Computed properties of CaMnBr6 (R-3)

This crystal was built from CaMnF6 (R-3) by replacing F by Br.

How was it computed?
Our DFT code relaxed the cell in HSE06, with our DFT code's soft PAW datasets, plane waves to 420 eV, Gaussian smearing of 0.02 eV. A copy was also relaxed with r2SCAN (our DFT code) and LDA+U (GPAW; U = 3.9 eV on Mn 3d).

Computing times, on virtual CPUs of a shared AMD EPYC server
Method | k-points | One run
HSE06 (our DFT code) | 4×4×4 | 1.9 min on 2 CPUs
r2SCAN (our DFT code) | 4×4×4 | 69 s on 1 CPU
LDA+U (GPAW) | 4×4×4 | not given
LAK (VASP) | 4×4×4 | not given
TASK (VASP) | 4×4×4 | not given
PBE0 (our DFT code) | 3×3×3 | 81 s on 2 CPUs
PBEsol+DMFT (w2dynamics) | 6×6×6 | not given
One run is the wall time to compute the 8-atom cell from scratch, at fixed geometry with those k-points, plus any analysis of its bands, orbitals and charges, which differs between methods. Semilocal runs correct the energies, forces and stresses of PBE0 (our DFT code) for a coarse k-mesh, and a single run's time leaves them out. DMFT's k-points and times are for primitive cells, which can have fewer atoms, and one run covers its bands and all the iterations of its loop.

The formation energy's elemental references include the Br2 molecule and antiferromagnetic fcc Mn. Bulk CaMnBr6 was computed with parallel spins. At its relaxed geometry under PBEsol, the lower of two antiparallel starts ends within 15 meV per magnetic atom, so the true order is left open. That test may not hold for HSE06, which finds much larger moments.

Where are the atoms?
The crystal is trigonal (R-3). Its primitive cell in POSCAR format:
CaMnBr6
1.0
3.3473 1.9326 -6.1209
0 -3.8651 -6.1209
-3.3473 1.9326 -6.1209
Br Ca Mn
6 1 1
Direct
0.7136 0.1105 0.4449
0.2864 0.8895 0.5551
0.1105 0.4449 0.7136
0.8895 0.5551 0.2864
0.4449 0.7136 0.1105
0.5551 0.2864 0.8895
0 0 0
0.5 0.5 0.5

What does the calculation predict?
Method | Band gap (eV) | Formation energy (eV/atom) | Spin moment per atom (μB) | Volume per atom (Å³)
HSE06 | 1.05 | −1.180 | 0.38 | 29.70
r2SCAN | 0.70 | −1.390 | 0.38 | 28.91
LDA+U | 0.00 | n/a | 0.38 | 26.47

PBE0 typically makes a semiconductor's gap 0.5 eV too wide. The hybrid PBE0 in our DFT code disagrees on the band gap, giving 1.77 eV. Dynamical mean-field theory (PBEsol+DMFT in w2dynamics; U = 6.8 eV and J = 0.76 eV on Mn d; a static U of 3 eV on Br p) describes the paramagnet at 600 K. Such results depend on U and J, and a gap is typically 0.6 eV off. The paramagnet is an insulator, whose states are 3% Mn d just below the gap and 36% just above. It has a gap of about 1.0 eV and unscreened d moments of up to 3.4 μB.

What is known of its stability?
At 0 K, HSE06 finds no imaginary vibration at the zone centre.